Relaxed structures: Mg5ZnO6

Biaxial strain was applied to Mg5ZnO6 in the (001) plane. Positive strain is tensile. Indices refer to the conventional cell of the ordered crystal (C2/m). On the cubic axes of the simpler crystal in which Mg and Zn aren't told apart, (001) is of the type {511}. The atoms and the rest of the lattice relaxed, so that the only stress is the imposed one.

Mg5ZnO6 (C2/m), -2.4% biaxial strain in the (001) plane, relaxed in PBEsol (VASP):
{"group": "C2/m", "cell": {"a": 15.129, "b": 2.915, "c": 5.227, "beta": 108.48}, "sites": [["Mg", "2b", 0, 0.5, 0], ["Mg", "4i", 0.166, 0.5, 0.8333], ["Mg", "4i", 0.1677, 0, 0.3343], ["O", "4i", 0.0848, 0, 0.9251], ["O", "4i", 0.085, 0.5, 0.4158], ["O", "4i", 0.2492, 0, 0.7493], ["Zn", "2c", 0, 0, 0.5]]}

Mg5ZnO6 (C2/m), -1.2% biaxial strain in the (001) plane, relaxed in PBEsol (VASP):
{"group": "C2/m", "cell": {"a": 15.315, "b": 2.951, "c": 5.195, "beta": 108.95}, "sites": [["Mg", "2b", 0, 0.5, 0], ["Mg", "4i", 0.1661, 0.5, 0.8331], ["Mg", "4i", 0.1677, 0, 0.3344], ["O", "4i", 0.0845, 0, 0.9235], ["O", "4i", 0.0852, 0.5, 0.4155], ["O", "4i", 0.2494, 0, 0.7497], ["Zn", "2c", 0, 0, 0.5]]}

Mg5ZnO6 (C2/m), +1.2% biaxial strain in the (001) plane, relaxed in PBEsol (VASP):
{"group": "C2/m", "cell": {"a": 15.536, "b": 3.022, "c": 5.144, "beta": 108.45}, "sites": [["Mg", "2b", 0, 0.5, 0], ["Mg", "4i", 0.1662, 0.5, 0.5002], ["Mg", "4i", 0.1676, 0, 0.001], ["O", "4i", 0.0839, 0, 0.2482], ["O", "4i", 0.0857, 0.5, 0.7571], ["O", "4i", 0.2498, 0, 0.7491], ["Zn", "2c", 0, 0, 0.5]]}

Mg5ZnO6 (C2/m), +2.4% biaxial strain in the (001) plane, relaxed in PBEsol (VASP):
{"group": "C2/m", "cell": {"a": 15.57, "b": 3.058, "c": 5.125, "beta": 107.42}, "sites": [["Mg", "2b", 0, 0.5, 0], ["Mg", "4i", 0.1663, 0.5, 0.501], ["Mg", "4i", 0.1675, 0, 0.0012], ["O", "4i", 0.0836, 0, 0.2498], ["O", "4i", 0.0861, 0.5, 0.7589], ["O", "4i", 0.25, 0.5, 0.2509], ["Zn", "2c", 0, 0, 0.5]]}

Mg5ZnO6 (C2/m), +2.4% biaxial strain in the (001) plane, other dimensions held, relaxed in PBEsol (VASP):
{"group": "C2/m", "cell": {"a": 15.728, "b": 3.058, "c": 5.182, "beta": 108.39}, "sites": [["Mg", "2b", 0, 0.5, 0], ["Mg", "4i", 0.1662, 0.5, 0.5003], ["Mg", "4i", 0.1675, 0, 0.0008], ["O", "4i", 0.0838, 0, 0.2486], ["O", "4i", 0.0856, 0.5, 0.757], ["O", "4i", 0.2499, 0, 0.7492], ["Zn", "2c", 0, 0, 0.5]]}
